Relaxed structures: MgAg3

Films of MgAg3 with (100) faces were cut to different thicknesses. Each has the bulk's composition, and bare surfaces. The in-plane lattice was held at the bulk's, and all atoms relaxed.

MgAg3 (I4/mmm), relaxed in PBEsol (VASP):
{"group": "I4/mmm", "cell": {"a": 4.068, "c": 8.195}, "sites": [["Ag", "2b", 0, 0, 0.5], ["Ag", "4d", 0, 0.5, 0.25], ["Mg", "2a", 0, 0, 0]]}

The (100) surface of MgAg3 (I4/mmm), 4.1 Å film, relaxed in PBEsol (VASP):
8
Lattice="8.1963 0 0 0 4.0674 0 0 0 15.0341" pbc="T T F"
Mg 4.098 2.034 6.433
Ag 1.97 0 6.558
Ag 6.226 0 6.558
Ag 0 2.034 6.606
Ag 4.098 0 8.428
Ag 2.128 2.034 8.476
Ag 6.069 2.034 8.476
Mg 0 0 8.601

The (100) surface of MgAg3 (I4/mmm), 6.1 Å film, relaxed in PBEsol (VASP):
12
Lattice="8.1963 0 0 0 4.0674 0 0 0 17.0681" pbc="T T F"
Ag 0 2.034 6.54
Mg 4.098 2.034 6.458
Ag 2.025 0 6.571
Ag 6.171 0 6.571
Mg 0 0 8.534
Ag 4.098 0 8.534
Ag 2.071 2.034 8.534
Ag 6.125 2.034 8.534
Ag 2.025 0 10.497
Ag 6.171 0 10.497
Ag 0 2.034 10.528
Mg 4.098 2.034 10.61

The (100) surface of MgAg3 (I4/mmm), 8.1 Å film, relaxed in PBEsol (VASP):
16
Lattice="8.1963 0 0 0 4.0674 0 0 0 19.1022" pbc="T T F"
Ag 0 2.034 6.532
Mg 4.098 2.034 6.48
Ag 2.012 0 6.565
Ag 6.185 0 6.565
Ag 4.098 0 8.499
Ag 2.047 2.034 8.545
Ag 6.149 2.034 8.545
Mg 0 0 8.554
Mg 4.098 2.034 10.549
Ag 2.051 0 10.558
Ag 6.145 0 10.558
Ag 0 2.034 10.604
Ag 2.087 2.034 12.537
Ag 6.11 2.034 12.537
Mg 0 0 12.622
Ag 4.098 0 12.571

The (100) surface of MgAg3 (I4/mmm), 10.2 Å film, relaxed in PBEsol (VASP):
20
Lattice="8.1963 0 0 0 4.0674 0 0 0 21.1363" pbc="T T F"
Ag 0 2.034 6.547
Mg 4.098 2.034 6.476
Ag 1.994 0 6.573
Ag 6.202 0 6.573
Ag 4.098 0 8.481
Ag 2.062 2.034 8.542
Ag 6.134 2.034 8.542
Mg 0 0 8.573
Ag 2.071 0 10.568
Ag 6.125 0 10.568
Ag 0 2.034 10.568
Mg 4.098 2.034 10.568
Mg 0 0 12.563
Ag 2.062 2.034 12.594
Ag 6.134 2.034 12.594
Ag 4.098 0 12.656
Ag 1.994 0 14.564
Ag 6.202 0 14.564
Ag 0 2.034 14.589
Mg 4.098 2.034 14.66
